Relaxed structures: Ca2Pd3

The outermost plane of Ca on both faces of a (110) film of Ca2Pd3 was replaced by Sr, Ba or La. The film has 20 atoms in its cell. They relaxed, at the in-plane lattice that an earlier step gave it.

A (110) film of Ca2Pd3, about 9 Å thick, relaxed in PBEsol (our DFT code):
20
Lattice="8.0763 0 0 0 5.4434 0 0 0 21.475" pbc="T T F"
Ca 4.919 1.498 6.757
Pd 5.777 4.251 6.763
Pd 0.077 3.027 7.308
Pd 2.032 1.409 7.903
Ca 3.018 4.118 7.934
Ca 7.513 0.116 8.708
Pd 6.192 2.848 8.981
Pd 3.975 1.641 9.638
Pd 2.044 0.012 10.245
Ca 0.797 2.665 10.393
Ca 4.835 4.287 11.082
Pd 6.082 1.496 11.23
Pd 8.013 5.311 11.837
Pd 2.153 4.104 12.494
Ca 3.474 1.392 12.767
Ca 7.057 2.833 13.541
Pd 6.07 0.1 13.572
Pd 4.115 3.925 14.167
Ca 0.881 0.01 14.718
Pd 1.739 2.701 14.712

A (110) film of Ca2Pd3, about 9 Å thick, relaxed in optB88-vdW (CP2K):
20
Lattice="8.0763 0 0 0 5.4434 0 0 0 21.475" pbc="T T F"
Ca 4.893 1.541 6.549
Pd 5.757 4.299 6.58
Pd 0.107 3.086 7.147
Pd 2.03 1.388 7.797
Ca 3.04 4.133 7.863
Ca 7.485 0.138 8.631
Pd 6.209 2.881 8.891
Pd 3.966 1.664 9.593
Pd 2.047 5.419 10.247
Ca 0.81 2.668 10.374
Ca 4.848 4.284 11.101
Pd 6.085 1.532 11.228
Pd 8.004 5.287 11.882
Pd 2.17 4.071 12.584
Ca 3.447 1.37 12.844
Ca 7.078 2.819 13.612
Pd 6.068 0.12 13.678
Pd 4.145 3.865 14.328
Pd 1.719 2.653 14.895
Ca 0.855 5.411 14.926

A (110) film of Ca2Pd3, about 9 Å thick, with Sr for the outermost Ca, relaxed in PBEsol (our DFT code):
20
Lattice="8.0763 0 0 0 5.4434 0 0 0 20.9593" pbc="T T F"
Sr 4.893 1.517 6.197
Pd 5.807 4.262 6.483
Pd 0.11 3.099 7.058
Pd 1.99 1.405 7.665
Ca 3.043 4.119 7.725
Ca 7.479 0.143 8.477
Pd 6.191 2.846 8.693
Pd 3.993 1.599 9.326
Pd 2.04 0.023 10.013
Ca 0.797 2.694 10.129
Ca 4.835 4.257 10.83
Pd 6.078 1.485 10.946
Pd 8.031 5.352 11.633
Pd 2.153 4.106 12.266
Ca 3.441 1.365 12.482
Ca 7.081 2.833 13.234
Pd 6.028 0.103 13.294
Pd 4.149 3.853 13.901
Pd 1.769 2.689 14.477
Sr 0.855 5.435 14.763

A (110) film of Ca2Pd3, about 9 Å thick, with Ba for the outermost Ca, relaxed in PBEsol (our DFT code):
20
Lattice="8.0763 0 0 0 5.4434 0 0 0 20.9593" pbc="T T F"
Ba 4.936 1.499 6.002
Pd 5.794 4.289 6.475
Pd 0.128 3.157 7.068
Pd 1.954 1.392 7.671
Ca 3.044 4.101 7.745
Ca 7.47 0.152 8.516
Pd 6.187 2.847 8.671
Pd 4.002 1.563 9.287
Pd 2.034 0.021 10.025
Ca 0.795 2.705 10.134
Ca 4.833 4.247 10.825
Pd 6.072 1.487 10.934
Pd 8.04 5.388 11.672
Pd 2.149 4.105 12.288
Ca 3.432 1.356 12.443
Ca 7.082 2.851 13.214
Pd 5.992 0.116 13.288
Pd 4.166 3.795 13.891
Pd 1.756 2.663 14.484
Ba 0.897 0.009 14.957

A (110) film of Ca2Pd3, about 9 Å thick, with La for the outermost Ca, relaxed in PBEsol (our DFT code):
20
Lattice="8.0763 0 0 0 5.4434 0 0 0 20.9593" pbc="T T F"
La 4.905 1.519 6.56
Pd 5.659 4.408 6.653
Pd 0.052 3.078 6.938
Pd 2.04 1.476 7.599
Ca 2.823 4.171 7.607
Ca 7.619 0.111 8.489
Pd 6.32 2.792 8.721
Pd 4.032 1.644 9.318
Pd 2.073 0.058 9.984
Ca 0.822 2.651 10.26
Ca 4.86 4.301 10.7
Pd 6.111 1.45 10.975
Pd 8.071 5.307 11.641
Pd 2.282 4.16 12.238
Ca 3.58 1.397 12.471
Pd 6.078 0.032 13.361
Ca 6.861 2.781 13.353
Pd 4.09 3.874 14.021
Pd 1.621 2.544 14.306
La 0.867 5.433 14.399

A (110) film of Ca2Pd3, about 9 Å thick, with La for the outermost Ca, relaxed in optB88-vdW (CP2K):
20
Lattice="8.0763 0 0 0 5.4434 0 0 0 20.9593" pbc="T T F"
La 4.866 1.595 6.311
Pd 5.678 4.405 6.425
Pd 0.061 3.102 6.761
Pd 2.035 1.469 7.478
Ca 2.885 4.193 7.568
Ca 7.569 0.13 8.389
Pd 6.332 2.833 8.644
Pd 4.027 1.645 9.257
Pd 2.059 0.028 9.987
Ca 0.832 2.665 10.224
Ca 4.87 4.286 10.735
Pd 6.097 1.48 10.973
Pd 8.065 5.307 11.702
Pd 2.294 4.119 12.315
Ca 3.531 1.378 12.57
Ca 6.923 2.758 13.392
Pd 6.073 0.04 13.482
Pd 4.099 3.85 14.199
Pd 1.64 2.547 14.534
La 0.828 5.357 14.648
